Crystal record: LaIr2In9 (P6/mmm)

This crystal was built from BaIr2In9 (P6/mmm) by replacing Ba by La.

We optimised the atoms and lattice with plane-wave r2SCAN in VASP, keeping the symmetry. We then ran the hybrid HSE06 (VASP) on the result. For comparison we relaxed it with PBEsol (VASP) and the machine-learned potential MACE-MPA-0.

Computing times, on virtual CPUs of a shared Intel Xeon server
Method | k-points | One run
r2SCAN (VASP) | 4×4×8 | not given
r2SCAN (GPAW) | 4×4×8 | 12 min on 8 CPUs
PBEsol (VASP) | 4×4×8 | not given
TM (VASP) | 4×4×8 | not given
HSE06 (VASP) | 4×4×8 | not given
MACE-MPA-0 | n/a | under 1 s on 1 CPU
One run is the wall time to compute the 12-atom cell from scratch, at fixed geometry with those k-points, plus any analysis of its bands, orbitals and charges, which differs between methods. HSE06 (VASP) takes its exact exchange from every second k-point along each axis.

A machine-learned potential finds that this structure, once disturbed, distorts and gains at least 11 meV per atom. HSE06 tends to make a metal's bands too wide and its moments too large, so a GGA is often nearer to measurement. The density of states is a broadened average over interpolated bands, and can be 20% or more from the value at the Fermi level itself.

Formation energy (eV/atom): r2SCAN gives −0.301, PBEsol gives −0.204, MACE-MPA-0 gives −0.209
Volume per atom (Å³): r2SCAN gives 23.96, PBEsol gives 23.34, MACE-MPA-0 gives 24.09
Bulk modulus (GPa): MACE-MPA-0 gives 68
Density of states within 0.4 eV of E_F (states/eV per atom): r2SCAN gives 0.41, HSE06 gives 0.30, PBEsol gives 0.43

It has no band gap in r2SCAN. It has none in HSE06 either.

At 0 K, MACE-MPA-0 finds a vibration that is very soft or unstable.

data_LaIr2In9
_symmetry_space_group_name_H-M 'P6/mmm'
_symmetry_Int_Tables_number 191
_cell_length_a 8.941
_cell_length_b 8.941
_cell_length_c 4.154
_cell_angle_alpha 90
_cell_angle_beta 90
_cell_angle_gamma 120
loop_
_atom_site_label
_atom_site_fract_x
_atom_site_fract_y
_atom_site_fract_z
In1 0 0.5 0
In2 0.2024 0.4047 0.5
La1 0 0 0
Ir1 0.3333 0.6667 0